Ti3TaNb2Ru6 (P-3m1)

The starting structure is that of TiNbRu2 (Fm-3m), with 1/3 of the Nb replaced by Ta in one ordered arrangement.

Method
The geometry is from r2SCAN (our DFT code, 500 eV cutoff) under symmetry constraints. Single-point runs followed with the hybrid HSE06 (our DFT code). Values from PBEsol (our DFT code) and the machine-learned potential SevenNet-l3i5 follow a separate relaxation.

Computing times, on virtual CPUs of a shared AMD EPYC server
Method | k-points | One run
r2SCAN (our DFT code) | 8×8×3 | 57 s on 1 CPU
r2SCAN (VASP) | 8×8×3 | not given
PBEsol (our DFT code) | 8×8×3 | 24 s on 1 CPU
r2SCAN+SOC (our DFT code) | 8×8×3 | 80 s on 2 CPUs
HSE06 (our DFT code) | 8×8×3 | 94 s on 8 CPUs
HISS (our DFT code) | 8×8×3 | 61 s on 8 CPUs
SevenNet-l3i5 | n/a | under 1 s on 1 CPU
One run is the wall time to compute the 12-atom cell from scratch, at fixed geometry with those k-points, plus any analysis of its bands, orbitals and charges, which differs between methods.

HSE06 tends to make a metal's bands too wide and its moments too large, so a GGA is often nearer to measurement. The density of states is a broadened average over interpolated bands, and can be 20% or more from the value at the Fermi level itself.

Structure
data_Ti3TaNb2Ru6
_symmetry_space_group_name_H-M 'P-3m1'
_symmetry_Int_Tables_number 164
_cell_length_a 4.402
_cell_length_b 4.402
_cell_length_c 10.8
_cell_angle_alpha 90
_cell_angle_beta 90
_cell_angle_gamma 120
loop_
_atom_site_label
_atom_site_fract_x
_atom_site_fract_y
_atom_site_fract_z
Ti1 0.6667 0.3333 0.1676
Ti2 0 0 0.5
Nb1 0.3333 0.6667 0.3339
Ru1 0 0 0.2483
Ru2 0.6667 0.3333 0.4164
Ru3 0.3333 0.6667 0.0822
Ta1 0 0 0

Properties
Property | Method and value
Formation energy (eV/atom) | r2SCAN gives −0.565, PBEsol gives −0.485, SevenNet-l3i5 gives −0.506
Volume per atom (Å³) | r2SCAN gives 15.10, PBEsol gives 14.83, SevenNet-l3i5 gives 15.45
Bulk modulus (GPa) | PBEsol gives 247
Density of states within 0.4 eV of E_F (states/eV per atom) | r2SCAN gives 1.04, HSE06 gives 0.75, PBEsol gives 1.10
Shear modulus (GPa) | PBEsol gives 74
Debye temperature from elasticity (K) | PBEsol gives 364

It has no band gap in r2SCAN, and the states at the Fermi level are mainly Ru d and Ti d. It has none in HSE06 or HISS either.

Stability
At 0 K, PBEsol finds no imaginary vibration at the zone centre, though SevenNet-l3i5 finds it unstable, with imaginary vibration at the zone centre (down to 83i cm⁻¹).